Relaxed structures: HfZrBiSb

Films of HfZrBiSb with (11-20) faces were cut to different thicknesses. Each has the bulk's composition, and bare surfaces. The in-plane lattice was held at the bulk's, and all atoms relaxed.

The (11-20) surface of HfZrBiSb (P-3m1), 4.1 Å film, relaxed in r2SCAN:
16
Lattice="13.5888 0 0 0 7.2006 0 0 0 15.0532" pbc="T T F"
Bi 3.32 0 5.934
Bi 10.269 0 5.934
Sb 0 3.6 6.074
Sb 6.794 3.6 6.162
Hf 1.655 1.8 7.527
Zr 5.048 1.8 7.527
Zr 8.54 1.8 7.527
Hf 11.933 1.8 7.527
Hf 1.655 5.4 7.527
Zr 5.048 5.4 7.527
Zr 8.54 5.4 7.527
Hf 11.933 5.4 7.527
Sb 6.794 0 8.891
Sb 0 0 8.979
Bi 3.32 3.6 9.119
Bi 10.269 3.6 9.119

The (11-20) surface of HfZrBiSb (P-3m1), 4.1 Å film, relaxed in PBEsol:
16
Lattice="13.5123 0 0 0 7.1134 0 0 0 15.0532" pbc="T T F"
Bi 3.302 0 5.933
Bi 10.21 0 5.933
Sb 0 3.557 6.073
Sb 6.756 3.557 6.19
Hf 1.646 1.778 7.527
Zr 5.012 1.778 7.527
Zr 8.5 1.778 7.527
Hf 11.867 1.778 7.527
Hf 1.646 5.335 7.527
Zr 5.012 5.335 7.527
Zr 8.5 5.335 7.527
Hf 11.867 5.335 7.527
Sb 6.756 0 8.863
Sb 0 0 8.98
Bi 3.302 3.557 9.12
Bi 10.21 3.557 9.12

The (11-20) surface of HfZrBiSb (P-3m1), 6.2 Å film, relaxed in r2SCAN:
24
Lattice="13.5888 0 0 0 7.2006 0 0 0 17.1063" pbc="T T F"
Bi 10.26 0.952 6.262
Sb 0 3.6 6.32
Sb 6.794 3.6 6.336
Bi 3.328 6.249 6.262
Zr 5.164 1.333 6.802
Zr 8.424 5.868 6.802
Hf 1.633 1.384 6.892
Hf 11.955 5.816 6.892
Sb 0 0 8.553
Sb 6.794 0 8.553
Zr 8.475 2.148 8.553
Hf 11.989 2.221 8.553
Bi 3.436 2.756 8.553
Bi 10.153 4.445 8.553
Hf 1.6 4.98 8.553
Zr 5.114 5.053 8.553
Hf 1.633 1.384 10.214
Hf 11.955 5.816 10.214
Zr 5.164 1.333 10.304
Zr 8.424 5.868 10.304
Bi 10.26 0.952 10.844
Sb 0 3.6 10.786
Sb 6.794 3.6 10.771
Bi 3.328 6.249 10.844

The (11-20) surface of HfZrBiSb (P-3m1), 6.2 Å film, relaxed in PBEsol:
24
Lattice="13.5123 0 0 0 7.1134 0 0 0 17.1063" pbc="T T F"
Bi 10.203 0.982 6.341
Sb 0 3.557 6.294
Sb 6.756 3.557 6.337
Bi 3.309 6.131 6.341
Zr 5.154 1.28 6.777
Zr 8.358 5.833 6.777
Hf 1.623 1.359 6.889
Hf 11.89 5.755 6.889
Sb 0 0 8.553
Sb 6.756 0 8.553
Zr 8.386 2.16 8.553
Hf 11.97 2.267 8.553
Bi 3.447 2.675 8.553
Bi 10.065 4.438 8.553
Hf 1.542 4.847 8.553
Zr 5.126 4.953 8.553
Hf 1.623 1.359 10.218
Hf 11.89 5.755 10.218
Zr 5.154 1.28 10.329
Zr 8.358 5.833 10.329
Bi 10.203 0.982 10.765
Sb 0 3.557 10.812
Sb 6.756 3.557 10.77
Bi 3.309 6.131 10.765

The (11-20) surface of HfZrBiSb (P-3m1), 8.2 Å film, relaxed in r2SCAN:
32
Lattice="13.5888 0 0 0 7.2006 0 0 0 19.1595" pbc="T T F"
Sb 0 3.6 6.004
Bi 10.229 0.654 6.132
Sb 6.794 3.6 6.091
Bi 3.36 6.547 6.132
Hf 1.286 1.266 7.079
Zr 5.372 1.327 7.053
Zr 8.217 5.874 7.053
Hf 12.303 5.934 7.079
Hf 11.936 2.174 8.003
Hf 1.653 5.027 8.003
Zr 8.504 2.215 8.098
Zr 5.085 4.986 8.098
Bi 3.325 2.573 8.693
Bi 10.264 4.628 8.693
Sb 6.794 0 9.062
Sb 0 0 9.205
Sb 0 3.6 9.955
Sb 6.794 3.6 10.097
Bi 10.264 1.027 10.466
Bi 3.325 6.173 10.466
Zr 5.085 1.386 11.062
Zr 8.504 5.815 11.062
Hf 1.653 1.427 11.156
Hf 11.936 5.774 11.156
Zr 8.217 2.274 12.106
Hf 12.303 2.334 12.08
Hf 1.286 4.867 12.08
Zr 5.372 4.927 12.106
Bi 3.36 2.947 13.028
Bi 10.229 4.254 13.028
Sb 6.794 0 13.068
Sb 0 0 13.155

The (11-20) surface of HfZrBiSb (P-3m1), 8.2 Å film, relaxed in PBEsol:
32
Lattice="13.5123 0 0 0 7.1134 0 0 0 19.1595" pbc="T T F"
Sb 0 3.557 6.02
Sb 6.756 3.557 6.102
Bi 10.168 0.607 6.174
Bi 3.344 6.506 6.174
Hf 1.257 1.248 7.133
Zr 5.385 1.294 7.117
Zr 8.127 5.82 7.117
Hf 12.255 5.866 7.133
Hf 11.85 2.153 8.011
Hf 1.662 4.961 8.011
Zr 8.466 2.182 8.084
Zr 5.046 4.932 8.084
Bi 3.318 2.54 8.733
Bi 10.195 4.573 8.733
Sb 6.756 0 9.152
Sb 0 0 9.262
Sb 0 3.557 9.898
Sb 6.756 3.557 10.008
Bi 10.195 1.017 10.427
Bi 3.318 6.097 10.427
Hf 1.662 1.404 11.149
Zr 5.046 1.375 11.075
Zr 8.466 5.739 11.075
Hf 11.85 5.71 11.149
Zr 8.127 2.263 12.043
Hf 12.255 2.309 12.026
Hf 1.257 4.805 12.026
Zr 5.385 4.851 12.043
Bi 3.344 2.95 12.985
Bi 10.168 4.164 12.985
Sb 0 0 13.14
Sb 6.756 0 13.057

The (11-20) surface of HfZrBiSb (P-3m1), 10.3 Å film, relaxed in r2SCAN:
40
Lattice="13.5888 0 0 0 7.2006 0 0 0 21.2126" pbc="T T F"
Bi 10.258 0.987 6.226
Sb 0 3.6 6.215
Sb 6.794 3.6 6.19
Bi 3.331 6.213 6.226
Zr 5.044 1.404 6.776
Zr 8.544 5.797 6.776
Hf 1.705 1.406 6.856
Hf 11.884 5.794 6.856
Hf 11.98 2.296 8.348
Hf 1.608 4.905 8.348
Sb 6.794 0 8.43
Zr 8.419 2.288 8.354
Zr 5.17 4.912 8.354
Sb 0 0 8.517
Bi 3.395 2.57 8.794
Bi 10.193 4.631 8.794
Zr 5.328 1.105 10.606
Hf 1.489 1.158 10.606
Bi 10.227 1.18 10.606
Sb 0 3.6 10.606
Sb 6.794 3.6 10.606
Bi 3.361 6.02 10.606
Hf 12.1 6.042 10.606
Zr 8.261 6.096 10.606
Bi 3.395 2.57 12.419
Bi 10.193 4.631 12.419
Sb 0 0 12.696
Sb 6.794 0 12.783
Zr 8.419 2.288 12.858
Hf 11.98 2.296 12.865
Hf 1.608 4.905 12.865
Zr 5.17 4.912 12.858
Hf 1.705 1.406 14.357
Zr 5.044 1.404 14.437
Zr 8.544 5.797 14.437
Hf 11.884 5.794 14.357
Bi 10.258 0.987 14.987
Sb 0 3.6 14.998
Sb 6.794 3.6 15.023
Bi 3.331 6.213 14.987

The (11-20) surface of HfZrBiSb (P-3m1), 10.3 Å film, relaxed in PBEsol:
40
Lattice="13.5123 0 0 0 7.1134 0 0 0 21.2126" pbc="T T F"
Sb 0 3.557 6.225
Sb 6.756 3.557 6.227
Bi 10.194 1.004 6.334
Bi 3.318 6.109 6.334
Zr 5.008 1.388 6.811
Zr 8.504 5.725 6.811
Hf 1.709 1.401 6.887
Hf 11.803 5.712 6.887
Sb 6.756 0 8.429
Zr 8.337 2.287 8.408
Hf 11.952 2.312 8.399
Hf 1.561 4.801 8.399
Zr 5.175 4.827 8.408
Sb 0 0 8.509
Bi 3.387 2.525 8.845
Bi 10.125 4.588 8.845
Hf 1.458 1.123 10.606
Zr 5.322 1.064 10.606
Bi 10.17 1.19 10.606
Sb 0 3.557 10.606
Sb 6.756 3.557 10.606
Bi 3.343 5.924 10.606
Zr 8.19 6.049 10.606
Hf 12.054 5.991 10.606
Bi 3.387 2.525 12.367
Bi 10.125 4.588 12.367
Sb 0 0 12.703
Sb 6.756 0 12.784
Zr 8.337 2.287 12.804
Hf 11.952 2.312 12.814
Hf 1.561 4.801 12.814
Zr 5.175 4.827 12.804
Hf 1.709 1.401 14.326
Hf 11.803 5.712 14.326
Zr 5.008 1.388 14.402
Zr 8.504 5.725 14.402
Bi 10.194 1.004 14.878
Bi 3.318 6.109 14.878
Sb 0 3.557 14.988
Sb 6.756 3.557 14.986
